Computed properties of PbHfSe3 (P-1)

PbHfSe3 was modelled from BaHfSe3 (P-1) by replacing Ba by Pb.

Method
The geometry is from HSE06 (our DFT code, 420 eV cutoff) under symmetry constraints. Single-point runs followed with r2SCAN+rVV10+SOC (our DFT code). Values from r2SCAN (our DFT code) follow a separate relaxation.

Computing times, on virtual CPUs of a shared AMD EPYC server
Method | k-points | One run
HSE06 (our DFT code) | 3×3×3 | 78 s on 2 CPUs
r2SCAN (our DFT code) | 4×4×4 | 2.2 min on 1 CPU
r2SCAN+rVV10+SOC (our DFT code) | 4×4×4 | 75 s on 4 CPUs
DD-r2SCANH (VASP) | 2×2×3 | not given
One run is the wall time to compute the 10-atom cell from scratch, at fixed geometry with those k-points, plus any analysis of its bands, orbitals and charges, which differs between methods. One run of DD-r2SCANH (VASP) leaves out the run for its permittivity. Semilocal runs correct the energies, forces and stresses of HSE06 (our DFT code) for a coarse k-mesh, and a single run's time leaves them out.

The HSE06 k-mesh is coarse, which can put its gap about 0.05 eV off.

Structure
The crystal is triclinic (P-1). Its primitive cell in POSCAR format:
PbHfSe3
1.0
6.5393 -0.0791 0.4241
-0.0539 6.902 -0.2016
1.5384 3.2178 6.5444
Se Pb Hf
6 2 2
Direct
0.1822 0.0627 0.2557
0.8178 0.9373 0.7443
0.2226 0.6662 0.0447
0.7774 0.3338 0.9553
0.3458 0.2367 0.6937
0.6542 0.7633 0.3063
0.182 0.6522 0.6688
0.818 0.3478 0.3312
0 0 0
0.5 0 0

Pb has 6 Se at 2.92 to 3.37 Å.

Properties
Property | HSE06 | r2SCAN | r2SCAN+rVV10+SOC
Band gap (eV) | 0.98 | 0.54 | 0.57
Formation energy (eV/atom) | −1.036 | −1.075 | n/a
Volume per atom (Å³) | 29.50 | 28.68 | n/a
Harmonic-mean electron mass (m_e) | n/a | 0.354 | n/a
Harmonic-mean hole mass (m_e) | n/a | 0.59 | n/a

In HSE06 the gap is indirect. PBEsol in our DFT code disagrees on the band gap, giving 0.04 eV. Local-orbital PBEsol in the program GPAW disagrees on the band gap, giving 0.24 eV.

Stability
At 0 K, HSE06 finds no imaginary vibration at the zone centre, though the machine-learned potential PET-MAD-S 1.6 finds a vibration that is very soft or unstable.